NaK2TlBr4 (Cmmm)

This crystal was derived from NaTl3Br4 (Cmmm) by replacing 66.7% of the Tl by K in an ordered pattern.

The geometry is from r2SCAN (our DFT code, 500 eV cutoff) under symmetry constraints. Single-point runs followed with the hybrid HSE06 (VASP). Values from PBEsol (our DFT code) and the machine-learned potential MACE-MPA-0 follow a separate relaxation.

Computing times, on virtual CPUs of a shared AMD EPYC server
Method | k-points | One run
r2SCAN (our DFT code) | 4×4×6 | 49 s on 1 CPU
PBEsol (our DFT code) | 4×4×6 | 32 s on 1 CPU
LAK (VASP) | 4×4×6 | not given
DSH (VASP) | 2×2×3 | not given
HSE06 (VASP) | 2×2×3 | not given
HSE06+BSE (VASP) | 4×4×6 | not given
MACE-MPA-0 | n/a | under 1 s on 1 CPU
One run is the wall time to compute the 8-atom cell from scratch, at fixed geometry with those k-points, plus any analysis of its bands, orbitals and charges, which differs between methods. One run of DSH (VASP) leaves out the run for its permittivity. The time of a method with +BSE in its name includes its semilocal bands and screening, but not the run whose gap it borrows.

Spin-orbit coupling is left out of the properties listed below, though the crystal holds Tl. The formation energy's elemental references include the Br2 molecule.

The crystal is orthorhombic (Cmmm). Its primitive cell in POSCAR format:
NaK2TlBr4
1.0
-6.4635 0 4.6075
6.4635 0 4.6075
0 4.5423 0
Na Br Tl K
1 4 1 2
Direct
0 0 0
0.2289 0.2289 0.5
0.7711 0.7711 0.5
0.7611 0.2389 0
0.2389 0.7611 0
0.5 0.5 0
0 0.5 0.5
0.5 0 0.5

K has 6 Br at 3.24 Å; Na has 6 Br at 3.09 to 3.10 Å; Tl has 6 Br at 3.37 to 3.38 Å.

At 0 K, r2SCAN finds no imaginary vibration at the zone centre. Its r2SCAN energy of mixing from NaTl3Br4 and NaK3Br4 in the Cmmm structure is −5 meV/atom.

Band gap (eV): r2SCAN gives 3.99, HSE06 gives 4.49, PBEsol gives 3.47
Formation energy (eV/atom): r2SCAN gives −1.765, PBEsol gives −1.557, MACE-MPA-0 gives −1.613
Volume per atom (Å³): r2SCAN gives 33.82, PBEsol gives 32.79, MACE-MPA-0 gives 35.44
Mean static permittivity: r2SCAN gives 9.8, PBEsol gives 10.8
Bulk modulus (GPa): PBEsol gives 18, MACE-MPA-0 gives 16
Harmonic-mean electron mass (m_e): r2SCAN gives 0.734

In r2SCAN the valence edge is mainly Br p and Tl s. The hybrid DSH in the program VASP disagrees on the band gap, giving 5.92 eV. Excitons were added by the Bethe-Salpeter equation (HSE06+BSE, in VASP), on r2SCAN bands moved rigidly to the gap of HSE06. In tests, such excitons' binding energies lay 10 to 90% above those of published calculations. The ions are held still. In a polar crystal their screening weakens the real binding, at times severalfold if it is well under 1 eV. The equation's k-mesh and limited bands can put its refractive index 5% off, or 10% near the absorption edge. HSE06's gap is often 1 to 3 eV too narrow in a wide-gap crystal, and about 1 eV in a thin film, which puts the excitons too low by as much, and an index up to 15% too high. In HSE06+BSE, the lowest direct exciton's binding energy is 0.94 eV, the lowest bright exciton's energy is 3.71 eV and the mean refractive index at 589 nm is 2.01. The binding energy counts from the smallest direct gap, and that exciton is bright.